Relaxed structures: GeSi3C3Sn

Films of GeSi3C3Sn with (11-20) faces were cut to different thicknesses. Each has the bulk's composition, and bare surfaces. Indices refer to the conventional cell of the ordered crystal (R3m). The in-plane lattice was held at the bulk's, and all atoms relaxed.

GeSi3C3Sn (R3m), relaxed in PBEsol:
{"group": "R3m", "cell": {"a": 3.346, "c": 34.232}, "sites": [["C", "3a", 0, 0, 0.2478], ["C", "3a", 0, 0, 0.5095], ["C", "3a", 0, 0, 0.9855], ["Ge", "3a", 0, 0, 0.7525], ["Si", "3a", 0, 0, 0.1928], ["Si", "3a", 0, 0, 0.4545], ["Si", "3a", 0, 0, 0.9311], ["Sn", "3a", 0, 0, 0.6764]]}

The (11-20) surface of GeSi3C3Sn (R3m), 5.0 Å film, relaxed in PBEsol:
24
Lattice="11.572 -0.001 0 -0.9672 5.7149 0 0 0 16.3458" pbc="T T F"
Ge 2.962 1.84 5.745
C 10.533 2.829 6.29
Sn 0.334 1.198 6.38
Si 3.217 5.62 6.576
Si 5.906 3.91 6.84
C 5.006 5.517 6.759
Si 8.87 2.648 6.884
C 7.749 4.068 7.345
C 11.272 0.07 8.173
Si 6.466 0.951 8.173
C 8.344 1.349 8.173
Si 3.647 2.009 8.173
C 5.427 2.614 8.173
Sn -0.355 3.829 8.173
Ge 2.303 4.056 8.173
Si 8.467 5.571 8.173
C 7.749 4.068 9.001
Si 8.87 2.648 9.462
Si 5.906 3.91 9.506
C 5.006 5.517 9.586
Si 3.217 5.62 9.77
Sn 0.334 1.198 9.966
C 10.533 2.829 10.056
Ge 2.962 1.84 10.601

The (11-20) surface of GeSi3C3Sn (R3m), 6.7 Å film, relaxed in PBEsol:
32
Lattice="11.572 -0.001 0 -0.9672 5.7149 0 0 0 18.0187" pbc="T T F"
Ge 2.925 1.714 5.511
C 10.507 2.8 6.331
Sn 0.299 1.189 6.44
Si 3.217 5.668 6.538
C 5.008 5.587 6.842
C 7.794 4.172 6.864
Si 8.832 2.679 6.961
Si 6.023 4.097 7.026
Si 3.68 2.172 7.948
Sn -0.288 3.873 8.041
Ge 2.312 4.102 8.044
Si 8.344 5.387 8.139
C 10.195 5.71 8.105
Si 6.477 1.035 8.183
C 8.353 1.377 8.214
C 5.496 2.721 8.162
Si 5.993 3.893 9.835
C 7.869 4.234 9.805
Si 8.828 2.529 9.879
C 10.678 2.853 9.914
C 5.013 5.579 9.857
Sn 0.196 1.016 9.978
Ge 2.795 1.244 9.975
Si 3.197 5.029 10.071
Si 6.506 1.24 10.993
Si 8.349 5.536 11.057
C 8.277 1.315 11.155
C 5.491 2.73 11.176
Si 3.7 2.811 11.48
Sn -0.185 4.047 11.578
C 10.024 5.657 11.688
Ge 2.441 4.571 12.508

The (11-20) surface of GeSi3C3Sn (R3m), 8.4 Å film, relaxed in PBEsol:
40
Lattice="11.572 -0.001 0 -0.9672 5.7149 0 0 0 19.6916" pbc="T T F"
Ge 2.909 1.84 5.506
C 10.462 2.761 6.3
Si 4.245 0.052 6.405
Sn 0.248 1.15 6.364
C 7.789 4.163 6.883
C 5.027 5.62 6.851
Si 8.817 2.662 6.989
Si 6.032 4.119 7.055
Si 3.69 2.269 7.917
Ge 2.328 4.196 7.861
Sn -0.289 3.836 8.006
C 10.182 5.67 8.069
Si 8.333 5.34 8.218
Si 6.477 1.022 8.261
C 8.345 1.363 8.289
C 5.511 2.742 8.251
Sn 0.207 1.004 9.846
Ge 2.769 1.317 9.846
Si 8.821 2.492 9.846
C 10.663 2.821 9.846
Si 5.996 3.899 9.846
C 7.918 4.286 9.846
Si 3.214 5.18 9.846
C 5.071 5.669 9.846
Si 6.477 1.022 11.43
C 8.345 1.363 11.402
C 5.511 2.742 11.441
Si 8.333 5.34 11.474
C 10.182 5.67 11.623
Sn -0.289 3.836 11.685
Si 3.69 2.269 11.775
Ge 2.328 4.196 11.831
Si 6.032 4.119 12.637
Si 8.817 2.662 12.702
C 7.789 4.163 12.809
C 5.027 5.62 12.841
Si 4.245 0.052 13.287
Sn 0.248 1.15 13.328
C 10.462 2.761 13.392
Ge 2.909 1.84 14.186
